Relaxed structures: Ga5AlN2P4

A uniaxial stress strained Ga5AlN2P4 along [010]. Positive strain is tensile. Indices refer to the conventional cell of the ordered crystal (Cm). The atoms and the rest of the lattice relaxed, so that the only stress is the imposed one.

Ga5AlN2P4 (Cm), -1% uniaxial strain along [010], relaxed in PBEsol (VASP):
{"group": "Cm", "cell": {"a": 13.574, "b": 3.584, "c": 8.588, "beta": 105.7}, "sites": [["Al", "2a", 0.0548, 0, 0.6222], ["Ga", "2a", 0.1258, 0, 0.2422], ["Ga", "2a", 0.2422, 0.5, 0.9542], ["Ga", "2a", 0.2786, 0.5, 0.5126], ["Ga", "2a", 0.3699, 0, 0.2619], ["Ga", "2a", 0.429, 0, 0.9136], ["N", "2a", 0.2654, 0, 0.3883], ["N", "2a", 0.3183, 0, 0.023], ["P", "2a", 0.1031, 0.5, 0.0704], ["P", "2a", 0.1644, 0.5, 0.6754], ["P", "2a", 0.4208, 0.5, 0.7405], ["P", "2a", 0.4797, 0.5, 0.3438]]}

Ga5AlN2P4 (Cm), -2% uniaxial strain along [010], relaxed in PBEsol (VASP):
{"group": "Cm", "cell": {"a": 13.596, "b": 3.548, "c": 8.607, "beta": 105.61}, "sites": [["Al", "2a", 0.0546, 0, 0.6227], ["Ga", "2a", 0.1256, 0, 0.2421], ["Ga", "2a", 0.2422, 0.5, 0.9543], ["Ga", "2a", 0.2784, 0.5, 0.5125], ["Ga", "2a", 0.3699, 0, 0.2619], ["Ga", "2a", 0.429, 0, 0.9139], ["N", "2a", 0.2651, 0, 0.3875], ["N", "2a", 0.3187, 0, 0.0237], ["P", "2a", 0.1027, 0.5, 0.069], ["P", "2a", 0.1652, 0.5, 0.6763], ["P", "2a", 0.4203, 0.5, 0.7393], ["P", "2a", 0.4805, 0.5, 0.3449]]}

Ga5AlN2P4 (Cm), -3% uniaxial strain along [010], relaxed in PBEsol (VASP):
{"group": "Cm", "cell": {"a": 13.619, "b": 3.511, "c": 8.626, "beta": 105.53}, "sites": [["Al", "2a", 0.0544, 0, 0.623], ["Ga", "2a", 0.1255, 0, 0.2421], ["Ga", "2a", 0.2421, 0.5, 0.9543], ["Ga", "2a", 0.2781, 0.5, 0.5125], ["Ga", "2a", 0.3699, 0, 0.262], ["Ga", "2a", 0.429, 0, 0.9142], ["N", "2a", 0.2648, 0, 0.3866], ["N", "2a", 0.3191, 0, 0.0244], ["P", "2a", 0.1023, 0.5, 0.0676], ["P", "2a", 0.1659, 0.5, 0.6772], ["P", "2a", 0.4198, 0.5, 0.7382], ["P", "2a", 0.4812, 0.5, 0.346]]}

Ga5AlN2P4 (Cm), -3% uniaxial strain along [010], other dimensions held, relaxed in PBEsol (VASP):
{"group": "Cm", "cell": {"a": 13.551, "b": 3.511, "c": 8.568, "beta": 105.78}, "sites": [["Al", "2a", 0.0546, 0, 0.6236], ["Ga", "2a", 0.1253, 0, 0.2421], ["Ga", "2a", 0.242, 0.5, 0.9541], ["Ga", "2a", 0.2784, 0.5, 0.5121], ["Ga", "2a", 0.3699, 0, 0.2622], ["Ga", "2a", 0.4288, 0, 0.9145], ["N", "2a", 0.2651, 0, 0.3871], ["N", "2a", 0.3185, 0, 0.0239], ["P", "2a", 0.1024, 0.5, 0.0676], ["P", "2a", 0.1659, 0.5, 0.6762], ["P", "2a", 0.4201, 0.5, 0.7389], ["P", "2a", 0.481, 0.5, 0.3455]]}
